Relaxed structures: LaCoIr

Hydrostatic pressure was applied to LaCoIr. The atoms and the lattice relaxed at each pressure.

LaCoIr (Imma), relaxed in LDA (VASP):
{"group": "Imma", "cell": {"a": 5.147, "b": 5.382, "c": 7.199}, "sites": [["Co", "4d", 0.25, 0.25, 0.75], ["Ir", "4a", 0, 0, 0], ["La", "4e", 0, 0.25, 0.3794]]}

LaCoIr (Imma), relaxed in r2SCAN+SOC (our DFT code):
{"group": "Imma", "cell": {"a": 5.237, "b": 5.443, "c": 7.343}, "sites": [["Co", "4d", 0.25, 0.25, 0.75], ["Ir", "4a", 0, 0, 0], ["La", "4e", 0, 0.25, 0.3788]]}

LaCoIr (Imma), relaxed in mBEEF (VASP):
{"group": "Imma", "cell": {"a": 5.172, "b": 5.368, "c": 7.285}, "sites": [["Co", "4d", 0.25, 0.25, 0.75], ["Ir", "4a", 0, 0, 0], ["La", "4e", 0, 0.25, 0.3775]]}

LaCoIr (Imma), relaxed in BLYP (SIESTA):
{"group": "Imma", "cell": {"a": 5.287, "b": 5.615, "c": 7.522}, "sites": [["Co", "4d", 0.25, 0.25, 0.75], ["Ir", "4a", 0, 0, 0], ["La", "4e", 0, 0.25, 0.3796]]}

LaCoIr (Imma), at 5 GPa, relaxed in r2SCAN (our DFT code):
{"group": "Imma", "cell": {"a": 5.16, "b": 5.421, "c": 7.252}, "sites": [["Co", "4d", 0.25, 0.25, 0.75], ["Ir", "4a", 0, 0, 0], ["La", "4e", 0, 0.25, 0.3798]]}

LaCoIr (Imma), at 5 GPa, relaxed in PBEsol (our DFT code):
{"group": "Imma", "cell": {"a": 5.124, "b": 5.357, "c": 7.204}, "sites": [["Co", "4d", 0.25, 0.25, 0.75], ["Ir", "4a", 0, 0, 0], ["La", "4e", 0, 0.25, 0.3788]]}

LaCoIr (Imma), at 5 GPa, relaxed in LDA (VASP):
{"group": "Imma", "cell": {"a": 5.101, "b": 5.341, "c": 7.125}, "sites": [["Co", "4d", 0.25, 0.25, 0.75], ["Ir", "4a", 0, 0, 0], ["La", "4e", 0, 0.25, 0.3797]]}

LaCoIr (Imma), at 5 GPa, relaxed in r2SCAN+SOC (our DFT code):
{"group": "Imma", "cell": {"a": 5.182, "b": 5.396, "c": 7.26}, "sites": [["Co", "4d", 0.25, 0.25, 0.75], ["Ir", "4a", 0, 0, 0], ["La", "4e", 0, 0.25, 0.3792]]}

LaCoIr (Imma), at 10 GPa, relaxed in r2SCAN (our DFT code):
{"group": "Imma", "cell": {"a": 5.116, "b": 5.377, "c": 7.178}, "sites": [["Co", "4d", 0.25, 0.25, 0.75], ["Ir", "4a", 0, 0, 0], ["La", "4e", 0, 0.25, 0.3801]]}

LaCoIr (Imma), at 10 GPa, relaxed in PBEsol (our DFT code):
{"group": "Imma", "cell": {"a": 5.081, "b": 5.317, "c": 7.134}, "sites": [["Co", "4d", 0.25, 0.25, 0.75], ["Ir", "4a", 0, 0, 0], ["La", "4e", 0, 0.25, 0.3791]]}

LaCoIr (Imma), at 10 GPa, relaxed in LDA (VASP):
{"group": "Imma", "cell": {"a": 5.061, "b": 5.304, "c": 7.06}, "sites": [["Co", "4d", 0.25, 0.25, 0.75], ["Ir", "4a", 0, 0, 0], ["La", "4e", 0, 0.25, 0.3801]]}

LaCoIr (Imma), at 10 GPa, relaxed in r2SCAN+SOC (our DFT code):
{"group": "Imma", "cell": {"a": 5.135, "b": 5.355, "c": 7.186}, "sites": [["Co", "4d", 0.25, 0.25, 0.75], ["Ir", "4a", 0, 0, 0], ["La", "4e", 0, 0.25, 0.3795]]}

LaCoIr (Imma), at 20 GPa, relaxed in r2SCAN (our DFT code):
{"group": "Imma", "cell": {"a": 5.041, "b": 5.304, "c": 7.053}, "sites": [["Co", "4d", 0.25, 0.25, 0.75], ["Ir", "4a", 0, 0, 0], ["La", "4e", 0, 0.25, 0.3806]]}

LaCoIr (Imma), at 20 GPa, relaxed in PBEsol (our DFT code):
{"group": "Imma", "cell": {"a": 5.007, "b": 5.25, "c": 7.014}, "sites": [["Co", "4d", 0.25, 0.25, 0.75], ["Ir", "4a", 0, 0, 0], ["La", "4e", 0, 0.25, 0.3797]]}

LaCoIr (Imma), at 20 GPa, relaxed in LDA (VASP):
{"group": "Imma", "cell": {"a": 4.99, "b": 5.24, "c": 6.949}, "sites": [["Co", "4d", 0.25, 0.25, 0.75], ["Ir", "4a", 0, 0, 0], ["La", "4e", 0, 0.25, 0.3806]]}

LaCoIr (Imma), at 20 GPa, relaxed in r2SCAN+SOC (our DFT code):
{"group": "Imma", "cell": {"a": 5.056, "b": 5.285, "c": 7.06}, "sites": [["Co", "4d", 0.25, 0.25, 0.75], ["Ir", "4a", 0, 0, 0], ["La", "4e", 0, 0.25, 0.3802]]}

LaCoIr (Imma), at 20 GPa, relaxed in mBEEF (VASP):
{"group": "Imma", "cell": {"a": 4.997, "b": 5.218, "c": 7.004}, "sites": [["Co", "4d", 0.25, 0.25, 0.75], ["Ir", "4a", 0, 0, 0], ["La", "4e", 0, 0.25, 0.379]]}

LaCoIr (Imma), at 20 GPa, relaxed in HSE06 (our DFT code):
{"group": "Imma", "cell": {"a": 5.012, "b": 5.281, "c": 7.04}, "sites": [["Co", "4d", 0.25, 0.25, 0.75], ["Ir", "4a", 0, 0, 0], ["La", "4e", 0, 0.25, 0.3808]]}

LaCoIr (Imma), at 20 GPa, relaxed in BLYP (SIESTA):
{"group": "Imma", "cell": {"a": 5.115, "b": 5.409, "c": 7.21}, "sites": [["Co", "4d", 0.25, 0.25, 0.75], ["Ir", "4a", 0, 0, 0], ["La", "4e", 0, 0.25, 0.3799]]}
